Computed properties of La2CoAg (P21/m)

The starting structure is a calculated one from the Alexandria database (agm005586623).

Structure relaxed by r2SCAN in our DFT code. Also run on that structure: the hybrid HSE06 (our DFT code). Relaxed separately: PBEsol (our DFT code) and the machine-learned potential PET-OMat-S.

Computing times, on virtual CPUs of a shared AMD EPYC server
Method | k-points | One run
r2SCAN (our DFT code) | 7×8×5 | 98 s on 2 CPUs
r2SCAN (VASP) | 7×8×5 | not given
PBEsol (our DFT code) | 7×8×5 | 75 s on 1 CPU
MS-B86bl (VASP) | 7×8×5 | not given
r2SCAN+rVV10 (our DFT code) | 7×8×5 | 56 s on 2 CPUs
HSE06 (our DFT code) | 7×8×5 | 88 s on 8 CPUs
PET-OMat-S | n/a | under 1 s on 1 CPU
One run is the wall time to compute the 8-atom cell from scratch, at fixed geometry with those k-points, plus any analysis of its bands, orbitals and charges, which differs between methods.

The properties listed below are for a state with no moment on Co. HSE06 tends to make a metal's bands too wide and its moments too large, so a GGA is often nearer to measurement. The density of states is a broadened average over interpolated bands, and can be 20% or more from the value at the Fermi level itself.

The crystal is monoclinic (P21/m). Its primitive cell in POSCAR format:
La2CoAg
1.0
5.8442 0 0.0541
0 4.5818 0
-2.833 0 7.57
Co Ag La
2 2 4
Direct
0.1478 0.75 0.9813
0.8522 0.25 0.0187
0.6291 0.75 0.4662
0.3709 0.25 0.5338
0.0306 0.75 0.2542
0.9694 0.25 0.7458
0.535 0.75 0.8368
0.465 0.25 0.1632

At 0 K, PBEsol finds no imaginary vibration at the zone centre.

Property | r2SCAN | HSE06 | PBEsol | PET-OMat-S
Formation energy (eV/atom) | −0.103 | n/a | −0.155 | −0.194
Volume per atom (Å³) | 25.43 | n/a | 24.13 | 25.78
Bulk modulus (GPa) | n/a | n/a | 55 | 46
Density of states at E_F (states/eV per atom) | 0.69 | 0.55 | 0.75 | n/a
Shear modulus (GPa) | n/a | n/a | 14 | 9
Debye temperature from elasticity (K) | n/a | n/a | 156 | 127
Highest phonon at Γ (cm⁻¹) | n/a | n/a | 145 | 139

It has no band gap in r2SCAN. It has none in HSE06 either.